LaBiAl2O6 (P4/mmm)

This crystal was modelled from LaYAl2O6 (P4/mmm; itself made from LaAlO3 by substitution) by replacing Y by Lu, then replacing Lu by Bi.

How was it computed?
VASP relaxed the cell in PBE, with PBE PAW potentials (O, Al, La, Bi_d), a 520 eV cutoff, Gaussian smearing of 0.02 eV. That geometry also served for the hybrid HSE06@PBE (GPAW) and r2SCAN (VASP). A copy was also relaxed with the machine-learned potential MACE-MPA-0.

A machine-learned potential finds that this structure, once disturbed, distorts and gains at least 33 meV per atom. Spin-orbit coupling is left out of the properties listed below, though the crystal holds Bi.

Where are the atoms?
The crystal is tetragonal, P4/mmm (No. 123), with a = 3.804 Å, c = 7.597 Å. Its sites are O 4i (0, 1/2, 0.250), 1a (0, 0, 0), 1b (0, 0, 1/2); Al 2g (0, 0, 0.249); Bi 1c (1/2, 1/2, 0); La 1d (1/2, 1/2, 1/2). Al has 6 O at 1.89 to 1.91 Å.

What is known of its stability?
At 0 K, PBE finds it unstable, with imaginary vibration at the zone centre (down to 119i cm⁻¹).

What does the calculation predict?
Property | Method and value
Band gap (eV) | PBE gives 2.89, HSE06@PBE gives 4.34, r2SCAN gives 3.37
Formation energy (eV/atom) | PBE gives −2.667, MACE-MPA-0 gives −2.807
Volume per atom (Å³) | PBE gives 10.99, MACE-MPA-0 gives 11.08
Bulk modulus (GPa) | PBE gives 191, MACE-MPA-0 gives 197
Harmonic-mean electron mass (m_e) | PBE gives 0.423
Mean electronic permittivity | PBE gives 6.06

In PBE the gap is indirect; the valence edge is mainly O p.

Computing times, on virtual CPUs of a shared server
Method | k-points | One run
PBE (VASP) | 7×7×4 | not given
r2SCAN (VASP) | 7×7×4 | not given
HSE06@PBE (GPAW) | 4×4×2 | 8.5 min on 2 CPUs
MACE-MPA-0 | n/a | under 1 s on 1 CPU
One run is the wall time to compute the 10-atom cell from scratch, at fixed geometry with those k-points, plus any analysis of its bands, orbitals and charges, which differs between methods.